Crystal record: Mn5Pd (P-62m)

Mn5Pd was built from Mn5Ni (P-62m) by replacing Ni by Pd.

The geometry is from r2SCAN (our DFT code, 500 eV cutoff) under symmetry constraints. Single-point runs followed with RPA@r2SCAN (VASP). Values from the hybrid HSE06 (our DFT code) and PBEsol (our DFT code) follow a separate relaxation.

Computing times, on virtual CPUs of a shared AMD EPYC server
Method | k-points | One run
r2SCAN (our DFT code) | 10×10×9 | 53 s on 1 CPU
PBEsol (our DFT code) | 10×10×9 | 36 s on 1 CPU
TPSS (VASP) | 10×10×9 | not given
OFR2 (VASP) | 10×10×9 | not given
HSE06 (our DFT code) | 8×8×7 | 47 s on 4 CPUs
RPA@r2SCAN (VASP) | n/a | not given
One run is the wall time to compute the 6-atom cell from scratch, at fixed geometry with those k-points, plus any analysis of its bands, orbitals and charges, which differs between methods. The RPA's time for a cell covers about twenty starts of its program, on the primitive cell and several k-meshes, which count as one run.

The properties listed below are for a state with no moment on Mn. The formation energy's elemental references include antiferromagnetic fcc Mn. The RPA's numerical error is about 5 meV per atom in a crystal with a clear gap and 15 in one without, or at times three times that, so it doesn't resolve smaller differences. Its formation energies count from magnetic elements whose own energies can be 0.1 to 0.2 eV per atom off. HSE06 tends to make a metal's bands too wide and its moments too large, so a GGA is often nearer to measurement. The density of states is a broadened average over interpolated bands, and can be 20% or more from the value at the Fermi level itself.

The crystal is hexagonal (P-62m). Its primitive cell in fractional coordinates:
a, b, c = 4.401, 4.401, 3.977 Å; α, β, γ = 90°, 90°, 120°
Mn 0.3333 0.6667 0
Mn 0.6667 0.3333 0
Mn 0.3518 0 0.5
Mn 0.6482 0.6482 0.5
Mn 0 0.3518 0.5
Pd 0 0 0

At 0 K, PBEsol finds no imaginary vibration at the zone centre, though HSE06 finds it unstable against strain.

Property | Method and value
Formation energy (eV/atom) | PBEsol gives 0.047, RPA@r2SCAN gives 0.030
Volume per atom (Å³) | r2SCAN gives 11.12, HSE06 gives 10.90, PBEsol gives 11.00
Bulk modulus (GPa) | r2SCAN gives 288, PBEsol gives 292
Density of states at E_F (states/eV per atom) | r2SCAN gives 1.32, HSE06 gives 0.89, PBEsol gives 1.34
Shear modulus (GPa) | r2SCAN gives 87, PBEsol gives 117
Debye temperature from elasticity (K) | r2SCAN gives 455, PBEsol gives 525

It has no band gap in r2SCAN, and the states at the Fermi level are mainly Mn d. It has none in HSE06 either.